Relaxed structures: KNiF3

A uniaxial stress strained KNiF3 along [110]. Positive strain is tensile. The atoms and the rest of the lattice relaxed, so that the only stress is the imposed one.

KNiF3 (Pm-3m), -2.4% uniaxial strain along [110], spin-polarized, relaxed in PBE (Quantum ESPRESSO):
{"group": "Cmmm", "cell": {"a": 5.596, "b": 5.79, "c": 4.072}, "sites": [["F", "2d", 0, 0, 0.5], ["F", "4e", 0.25, 0.25, 0], ["K", "2c", 0, 0.5, 0.5], ["Ni", "2a", 0, 0, 0]]}

KNiF3 (Pm-3m), -1.2% uniaxial strain along [110], spin-polarized, relaxed in PBE (Quantum ESPRESSO):
{"group": "Cmmm", "cell": {"a": 5.665, "b": 5.764, "c": 4.065}, "sites": [["F", "2d", 0, 0, 0.5], ["F", "4e", 0.25, 0.25, 0], ["K", "2c", 0, 0.5, 0.5], ["Ni", "2a", 0, 0, 0]]}

KNiF3 (Pm-3m), +1.2% uniaxial strain along [110], spin-polarized, relaxed in PBE (Quantum ESPRESSO):
{"group": "Cmmm", "cell": {"a": 5.706, "b": 5.803, "c": 4.045}, "sites": [["F", "2d", 0, 0, 0.5], ["F", "4e", 0.25, 0.25, 0], ["K", "2c", 0, 0.5, 0.5], ["Ni", "2a", 0, 0, 0]]}

KNiF3 (Pm-3m), +2.4% uniaxial strain along [110], spin-polarized, relaxed in PBE (Quantum ESPRESSO):
{"group": "Cmmm", "cell": {"a": 5.68, "b": 5.871, "c": 4.036}, "sites": [["F", "2d", 0, 0, 0.5], ["F", "4e", 0.25, 0.25, 0], ["K", "2c", 0, 0.5, 0.5], ["Ni", "2a", 0, 0, 0]]}

KNiF3 (Pm-3m), +2.4% uniaxial strain along [110], other dimensions held, spin-polarized, relaxed in PBE (Quantum ESPRESSO):
{"group": "Cmmm", "cell": {"a": 5.734, "b": 5.871, "c": 4.054}, "sites": [["F", "2d", 0, 0, 0.5], ["F", "4e", 0.25, 0.25, 0], ["K", "2c", 0, 0.5, 0.5], ["Ni", "2a", 0, 0, 0]]}
